Relaxed structures: CrPt5

In CrPt5, every Pt atom was replaced by Co, Cu, Ru or Ag. Each began in the structure of CrPt5, and the atoms and the lattice relaxed within its symmetry.

CrCu5 (Cmmm), held on the lattice of CrPt5, spin-polarized, relaxed in PBEsol (VASP):
{"group": "Cmmm", "cell": {"a": 3.854, "b": 11.653, "c": 3.894}, "sites": [["Cr", "2a", 0, 0, 0], ["Cu", "2c", 0, 0.5, 0.5], ["Cu", "4i", 0, 0.3295, 0], ["Cu", "4j", 0, 0.1692, 0.5]]}
